Relaxed structures: Cu8GaAl2

In Cu8GaAl2, one Cu atom in 24 (site 3 of 4) was replaced by Ni or Au. All runs used one cell of 33 atoms, in which the atoms and the lattice relaxed.

Cu8GaAl2 (P-1), relaxed in PBEsol:
{"group": "P-1", "cell": {"a": 3.706, "b": 5.825, "c": 6.713, "alpha": 106.72, "beta": 105.96, "gamma": 90.11}, "sites": [["Al", "2i", 0.2787, 0.3518, 0.5576], ["Cu", "2i", 0.0917, 0.4515, 0.1833], ["Cu", "2i", 0.1796, 0.9088, 0.3585], ["Cu", "2i", 0.3598, 0.8144, 0.7198], ["Cu", "2i", 0.4584, 0.275, 0.9169], ["Ga", "1a", 0, 0, 0]]}

Ni substituting for Cu (site 3 of 4) in Cu8GaAl2 (P-1), 1 in 24, relaxed in r2SCAN:
33
Lattice="-1.6356 3.6858 5.6375 -4.8552 1.8357 -5.4737 -6.485 -5.5143 0.1513" pbc="T T T"
Cu -9.825 -1.849 -4.31
Cu -5.853 0.004 -3.912
Al -8.299 0.002 -3.422
Cu -4.402 1.846 -2.964
Cu -6.926 -1.83 -2.367
Cu -6.943 1.843 -2.348
Al -3.014 0.03 -1.875
Al -9.493 -1.861 -1.716
Cu -5.487 0.005 -1.406
Cu -5.483 3.68 -1.407
Ni -8.02 -3.675 -0.901
Cu -7.994 0.008 -0.841
Cu -4.015 -1.84 -0.412
Cu -4.016 1.843 -0.395
Cu -10.502 0.003 -0.234
Ga -6.523 -5.471 0.126
Ga -6.52 -1.887 0.129
Ga -6.478 1.849 0.165
Cu -2.488 0.014 0.571
Cu -8.971 -1.839 0.728
Cu -8.963 1.842 0.725
Cu -4.99 -0.016 1.159
Cu -4.992 3.71 1.166
Cu -7.499 -3.672 1.713
Cu -7.467 -0.001 1.717
Al -3.463 1.847 2.059
Al -9.91 0.005 2.248
Cu -6.017 -1.86 2.668
Cu -6.019 1.864 2.676
Cu -8.561 -1.841 3.271
Al -4.685 -0.001 3.737
Cu -7.131 0.005 4.212
Cu -3.147 1.843 4.633

Ni substituting for Cu (site 3 of 4) in Cu8GaAl2 (P-1), 1 in 24, relaxed in PBEsol:
33
Lattice="-1.6216 3.6712 5.6176 -4.8614 1.8279 -5.4679 -6.4769 -5.4915 0.1364" pbc="T T T"
Cu -9.825 -1.841 -4.321
Cu -5.854 0.004 -3.912
Al -8.296 0.002 -3.435
Cu -4.407 1.838 -2.965
Cu -6.921 -1.823 -2.376
Cu -6.939 1.835 -2.356
Al -3.017 0.03 -1.871
Al -9.489 -1.853 -1.728
Cu -5.484 0.005 -1.414
Cu -5.481 3.665 -1.415
Ni -8.01 -3.659 -0.913
Cu -7.985 0.008 -0.855
Cu -4.012 -1.832 -0.419
Cu -4.014 1.835 -0.402
Cu -10.492 0.003 -0.256
Ga -6.514 -5.449 0.112
Ga -6.511 -1.878 0.115
Ga -6.471 1.842 0.15
Cu -2.482 0.014 0.564
Cu -8.958 -1.831 0.706
Cu -8.95 1.835 0.703
Cu -4.982 -0.015 1.143
Cu -4.985 3.694 1.151
Cu -7.485 -3.657 1.693
Cu -7.455 0 1.696
Al -3.452 1.84 2.041
Al -9.893 0.005 2.213
Cu -6.006 -1.851 2.647
Cu -6.008 1.856 2.655
Cu -8.541 -1.832 3.242
Al -4.672 -0.001 3.721
Cu -7.112 0.006 4.184
Cu -3.132 1.836 4.614

Au substituting for Cu (site 3 of 4) in Cu8GaAl2 (P-1), 1 in 24, relaxed in r2SCAN:
33
Lattice="-1.6456 3.7431 5.6509 -4.8651 1.8678 -5.4832 -6.5045 -5.6035 0.1596" pbc="T T T"
Cu -9.853 -1.863 -4.321
Cu -5.853 -0.009 -3.913
Al -8.322 0 -3.419
Cu -4.419 1.859 -2.954
Cu -6.92 -1.832 -2.398
Cu -6.96 1.868 -2.346
Al -3.09 -0.042 -1.908
Al -9.606 -1.828 -1.758
Cu -5.526 0.002 -1.396
Cu -5.527 3.735 -1.379
Au -8.047 -3.733 -0.879
Cu -8.033 -0.001 -0.847
Cu -4.016 -1.869 -0.411
Cu -4.109 1.866 -0.388
Cu -10.535 0.009 -0.264
Ga -6.472 -1.815 0.179
Ga -6.537 1.871 0.171
Ga -6.477 5.563 0.196
Cu -2.492 -0.034 0.606
Cu -9.003 1.879 0.731
Cu -9.005 -1.828 0.752
Cu -4.976 0.014 1.181
Cu -4.983 3.728 1.187
Cu -7.504 0.015 1.723
Cu -7.48 -3.734 1.781
Al -3.448 1.873 2.069
Al -9.977 0.012 2.176
Cu -6.046 -1.839 2.67
Cu -6.051 1.86 2.675
Cu -8.559 -1.894 3.265
Al -4.669 0.008 3.746
Cu -7.092 0.013 4.23
Cu -3.168 1.878 4.647

Au substituting for Cu (site 3 of 4) in Cu8GaAl2 (P-1), 1 in 24, relaxed in PBEsol:
33
Lattice="-1.6343 3.7271 5.6287 -4.8667 1.8593 -5.4715 -6.494 -5.5779 0.148" pbc="T T T"
Cu -9.847 -1.855 -4.324
Cu -5.85 -0.009 -3.908
Al -8.313 -0.001 -3.425
Cu -4.419 1.851 -2.95
Cu -6.91 -1.825 -2.398
Cu -6.951 1.861 -2.349
Al -3.091 -0.041 -1.901
Al -9.596 -1.82 -1.761
Cu -5.522 0.003 -1.4
Cu -5.523 3.718 -1.383
Au -8.035 -3.716 -0.886
Cu -8.021 0 -0.855
Cu -4.012 -1.862 -0.416
Cu -4.102 1.859 -0.395
Cu -10.52 0.011 -0.28
Ga -6.462 -1.808 0.168
Ga -6.526 1.863 0.161
Ga -6.469 5.539 0.184
Cu -2.486 -0.033 0.599
Cu -8.988 -1.819 0.734
Cu -8.987 1.872 0.715
Cu -4.968 0.014 1.166
Cu -4.975 3.713 1.173
Cu -7.488 0.016 1.706
Cu -7.465 -3.717 1.76
Al -3.437 1.866 2.049
Al -9.955 0.013 2.149
Cu -6.034 -1.831 2.651
Cu -6.039 1.853 2.656
Cu -8.538 -1.883 3.24
Al -4.658 0.009 3.729
Cu -7.078 0.013 4.203
Cu -3.155 1.871 4.627
